Relaxed structures: Mg4Ag2Cu

In Mg4Ag2Cu, one Mg atom in 16 (11-fold site) was replaced by Al, Ca or Sn. All runs used one cell of 28 atoms, in which the atoms and the lattice relaxed.

Mg4Ag2Cu (R-3m), relaxed in r2SCAN+rVV10:
{"group": "R-3m", "cell": {"a": 4.561, "c": 21.881}, "sites": [["Ag", "6c", 0, 0, 0.2548], ["Cu", "3a", 0, 0, 0], ["Mg", "6c", 0, 0, 0.1268], ["Mg", "6c", 0, 0, 0.3785]]}

Mg4Ag2Cu (R-3m), relaxed in HSE06:
{"group": "R-3m", "cell": {"a": 4.623, "c": 22.087}, "sites": [["Ag", "6c", 0, 0, 0.2549], ["Cu", "3a", 0, 0, 0], ["Mg", "6c", 0, 0, 0.127], ["Mg", "6c", 0, 0, 0.3791]]}

Al substituting for Mg (11-fold site) in Mg4Ag2Cu (R-3m), 1 in 16, relaxed in r2SCAN:
{"group": "R3m", "cell": {"a": 9.147, "c": 21.764}, "sites": [["Ag", "3a", 0, 0, 0.2543], ["Ag", "3a", 0, 0, 0.7509], ["Ag", "9b", 0.1667, 0.3334, 0.0786], ["Ag", "9b", 0.1701, 0.3402, 0.5866], ["Al", "3a", 0, 0, 0.876], ["Cu", "3a", 0, 0, 0.9958], ["Cu", "9b", 0.0018, 0.5009, 0.0005], ["Mg", "3a", 0, 0, 0.1259], ["Mg", "3a", 0, 0, 0.3795], ["Mg", "3a", 0, 0, 0.6237], ["Mg", "9b", 0.0015, 0.5008, 0.3776], ["Mg", "9b", 0.167, 0.3339, 0.9535], ["Mg", "9b", 0.1687, 0.3373, 0.2069], ["Mg", "9b", 0.169, 0.3381, 0.4608]]}

Al substituting for Mg (11-fold site) in Mg4Ag2Cu (R-3m), 1 in 16, relaxed in PBEsol:
{"group": "R3m", "cell": {"a": 9.106, "c": 21.65}, "sites": [["Ag", "3a", 0, 0, 0.2547], ["Ag", "3a", 0, 0, 0.7508], ["Ag", "9b", 0, 0.5, 0.7447], ["Ag", "9b", 0.17, 0.3401, 0.5872], ["Al", "3a", 0, 0, 0.8758], ["Cu", "3a", 0, 0, 0.996], ["Cu", "9b", 0.0021, 0.501, 0.0004], ["Mg", "3a", 0, 0, 0.1262], ["Mg", "3a", 0, 0, 0.3802], ["Mg", "3a", 0, 0, 0.6232], ["Mg", "9b", 0.0017, 0.5009, 0.3785], ["Mg", "9b", 0.1672, 0.3343, 0.9528], ["Mg", "9b", 0.1686, 0.3371, 0.2065], ["Mg", "9b", 0.1687, 0.3374, 0.461]]}

Al substituting for Mg (11-fold site) in Mg4Ag2Cu (R-3m), 1 in 16, relaxed in r2SCAN+rVV10:
{"group": "R3m", "cell": {"a": 9.115, "c": 21.661}, "sites": [["Ag", "3a", 0, 0, 0.2548], ["Ag", "3a", 0, 0, 0.7505], ["Ag", "9b", 0.0001, 0.5, 0.7448], ["Ag", "9b", 0.1699, 0.3398, 0.587], ["Al", "3a", 0, 0, 0.8758], ["Cu", "3a", 0, 0, 0.9961], ["Cu", "9b", 0.0018, 0.5009, 0.0005], ["Mg", "3a", 0, 0, 0.1262], ["Mg", "3a", 0, 0, 0.3802], ["Mg", "3a", 0, 0, 0.6232], ["Mg", "9b", 0.0015, 0.5007, 0.3781], ["Mg", "9b", 0.1669, 0.3339, 0.953], ["Mg", "9b", 0.1686, 0.3372, 0.2066], ["Mg", "9b", 0.169, 0.3381, 0.461]]}

Al substituting for Mg (11-fold site) in Mg4Ag2Cu (R-3m), 1 in 16, relaxed in HSE06:
{"group": "R3m", "cell": {"a": 9.231, "c": 21.876}, "sites": [["Ag", "3a", 0, 0, 0.255], ["Ag", "3a", 0, 0, 0.7507], ["Ag", "9b", 0.0002, 0.5001, 0.7446], ["Ag", "9b", 0.1699, 0.3399, 0.5872], ["Al", "3a", 0, 0, 0.8758], ["Cu", "3a", 0, 0, 0.996], ["Cu", "9b", 0.0018, 0.5009, 0.0004], ["Mg", "3a", 0, 0, 0.1265], ["Mg", "3a", 0, 0, 0.3808], ["Mg", "3a", 0, 0, 0.6229], ["Mg", "9b", 0.0018, 0.5009, 0.3786], ["Mg", "9b", 0.1669, 0.3337, 0.9522], ["Mg", "9b", 0.1689, 0.3377, 0.2064], ["Mg", "9b", 0.1694, 0.3387, 0.4613]]}

Ca substituting for Mg (11-fold site) in Mg4Ag2Cu (R-3m), 1 in 16, relaxed in r2SCAN:
{"group": "R3m", "cell": {"a": 9.198, "c": 22.367}, "sites": [["Ag", "3a", 0, 0, 0.253], ["Ag", "3a", 0, 0, 0.7374], ["Ag", "9b", 0.0021, 0.501, 0.747], ["Ag", "9b", 0.0068, 0.5034, 0.2563], ["Ca", "3a", 0, 0, 0.868], ["Cu", "3a", 0, 0, 0.0037], ["Cu", "9b", 0.1697, 0.3393, 0.3328], ["Mg", "3a", 0, 0, 0.1274], ["Mg", "3a", 0, 0, 0.3743], ["Mg", "3a", 0, 0, 0.6183], ["Mg", "9b", 0.0044, 0.5022, 0.8742], ["Mg", "9b", 0.0182, 0.5091, 0.1242], ["Mg", "9b", 0.1672, 0.3343, 0.7123], ["Mg", "9b", 0.168, 0.3361, 0.9592]]}

Ca substituting for Mg (11-fold site) in Mg4Ag2Cu (R-3m), 1 in 16, relaxed in PBEsol:
{"group": "R3m", "cell": {"a": 9.158, "c": 22.187}, "sites": [["Ag", "3a", 0, 0, 0.2535], ["Ag", "3a", 0, 0, 0.7367], ["Ag", "9b", 0.0016, 0.5008, 0.7465], ["Ag", "9b", 0.0058, 0.5029, 0.2568], ["Ca", "3a", 0, 0, 0.8677], ["Cu", "3a", 0, 0, 0.0033], ["Cu", "9b", 0.1699, 0.3399, 0.333], ["Mg", "3a", 0, 0, 0.1276], ["Mg", "3a", 0, 0, 0.3751], ["Mg", "3a", 0, 0, 0.6168], ["Mg", "9b", 0.0045, 0.5022, 0.8739], ["Mg", "9b", 0.017, 0.5085, 0.1249], ["Mg", "9b", 0.1672, 0.3344, 0.7133], ["Mg", "9b", 0.1677, 0.3355, 0.9581]]}

Ca substituting for Mg (11-fold site) in Mg4Ag2Cu (R-3m), 1 in 16, relaxed in r2SCAN+rVV10:
{"group": "R3m", "cell": {"a": 9.165, "c": 22.253}, "sites": [["Ag", "3a", 0, 0, 0.2532], ["Ag", "3a", 0, 0, 0.7368], ["Ag", "9b", 0.0019, 0.501, 0.7466], ["Ag", "9b", 0.0062, 0.5031, 0.2567], ["Ca", "3a", 0, 0, 0.8676], ["Cu", "3a", 0, 0, 0.0034], ["Cu", "9b", 0.1697, 0.3395, 0.333], ["Mg", "3a", 0, 0, 0.1275], ["Mg", "3a", 0, 0, 0.3746], ["Mg", "3a", 0, 0, 0.6174], ["Mg", "9b", 0.0046, 0.5023, 0.874], ["Mg", "9b", 0.0184, 0.5092, 0.1246], ["Mg", "9b", 0.1672, 0.3344, 0.7129], ["Mg", "9b", 0.168, 0.336, 0.9587]]}

Ca substituting for Mg (11-fold site) in Mg4Ag2Cu (R-3m), 1 in 16, relaxed in HSE06:
{"group": "R3m", "cell": {"a": 9.299, "c": 22.443}, "sites": [["Ag", "3a", 0, 0, 0.2535], ["Ag", "3a", 0, 0, 0.7354], ["Ag", "9b", 0.0019, 0.501, 0.7465], ["Ag", "9b", 0.0063, 0.5032, 0.257], ["Ca", "3a", 0, 0, 0.8666], ["Cu", "3a", 0, 0, 0.0038], ["Cu", "9b", 0.1699, 0.3398, 0.3331], ["Mg", "3a", 0, 0, 0.1278], ["Mg", "3a", 0, 0, 0.3749], ["Mg", "3a", 0, 0, 0.6156], ["Mg", "9b", 0.0055, 0.5027, 0.874], ["Mg", "9b", 0.0208, 0.5104, 0.125], ["Mg", "9b", 0.1671, 0.3343, 0.7138], ["Mg", "9b", 0.1679, 0.3358, 0.9582]]}

Sn substituting for Mg (11-fold site) in Mg4Ag2Cu (R-3m), 1 in 16, relaxed in r2SCAN:
{"group": "R3m", "cell": {"a": 9.167, "c": 21.988}, "sites": [["Ag", "3a", 0, 0, 0.2542], ["Ag", "3a", 0, 0, 0.7443], ["Ag", "9b", 0.0015, 0.5007, 0.7462], ["Ag", "9b", 0.0018, 0.5009, 0.2535], ["Cu", "3a", 0, 0, 0.0021], ["Cu", "9b", 0.1672, 0.3344, 0.3337], ["Mg", "3a", 0, 0, 0.1271], ["Mg", "3a", 0, 0, 0.3785], ["Mg", "3a", 0, 0, 0.6212], ["Mg", "9b", 0.1667, 0.3334, 0.7105], ["Mg", "9b", 0.1669, 0.3338, 0.4599], ["Mg", "9b", 0.167, 0.3341, 0.9556], ["Mg", "9b", 0.1674, 0.3348, 0.2069], ["Sn", "3a", 0, 0, 0.874]]}

Sn substituting for Mg (11-fold site) in Mg4Ag2Cu (R-3m), 1 in 16, relaxed in PBEsol:
{"group": "R3m", "cell": {"a": 9.127, "c": 21.854}, "sites": [["Ag", "3a", 0, 0, 0.2547], ["Ag", "3a", 0, 0, 0.7442], ["Ag", "9b", 0.0015, 0.5007, 0.7456], ["Ag", "9b", 0.0016, 0.5008, 0.254], ["Cu", "3a", 0, 0, 0.0023], ["Cu", "9b", 0.1673, 0.3347, 0.3335], ["Mg", "3a", 0, 0, 0.1275], ["Mg", "3a", 0, 0, 0.3792], ["Mg", "3a", 0, 0, 0.6206], ["Mg", "9b", 0.0001, 0.5, 0.378], ["Mg", "9b", 0.0001, 0.5, 0.1268], ["Mg", "9b", 0.1672, 0.3343, 0.9548], ["Mg", "9b", 0.1673, 0.3346, 0.2065], ["Sn", "3a", 0, 0, 0.8738]]}

Sn substituting for Mg (11-fold site) in Mg4Ag2Cu (R-3m), 1 in 16, relaxed in r2SCAN+rVV10:
{"group": "R3m", "cell": {"a": 9.134, "c": 21.877}, "sites": [["Ag", "3a", 0, 0, 0.2546], ["Ag", "3a", 0, 0, 0.7441], ["Ag", "9b", 0.0014, 0.5007, 0.7458], ["Ag", "9b", 0.0017, 0.5009, 0.2539], ["Cu", "3a", 0, 0, 0.002], ["Cu", "9b", 0.1672, 0.3344, 0.3336], ["Mg", "3a", 0, 0, 0.1273], ["Mg", "3a", 0, 0, 0.379], ["Mg", "3a", 0, 0, 0.6208], ["Mg", "9b", 0.1667, 0.3334, 0.711], ["Mg", "9b", 0.1669, 0.3338, 0.4601], ["Mg", "9b", 0.167, 0.3341, 0.9551], ["Mg", "9b", 0.1674, 0.3347, 0.2066], ["Sn", "3a", 0, 0, 0.8738]]}

Sn substituting for Mg (11-fold site) in Mg4Ag2Cu (R-3m), 1 in 16, relaxed in HSE06:
{"group": "R3m", "cell": {"a": 9.258, "c": 22.051}, "sites": [["Ag", "3a", 0, 0, 0.2551], ["Ag", "3a", 0, 0, 0.7442], ["Ag", "9b", 0.0014, 0.5007, 0.254], ["Ag", "9b", 0.0018, 0.5009, 0.7455], ["Cu", "3a", 0, 0, 0.0025], ["Cu", "9b", 0.1674, 0.3349, 0.3335], ["Mg", "3a", 0, 0, 0.1277], ["Mg", "3a", 0, 0, 0.3802], ["Mg", "3a", 0, 0, 0.6201], ["Mg", "9b", 0.0002, 0.5001, 0.3783], ["Mg", "9b", 0.1669, 0.3338, 0.9541], ["Mg", "9b", 0.1673, 0.3346, 0.4604], ["Mg", "9b", 0.1677, 0.3353, 0.2063], ["Sn", "3a", 0, 0, 0.8739]]}
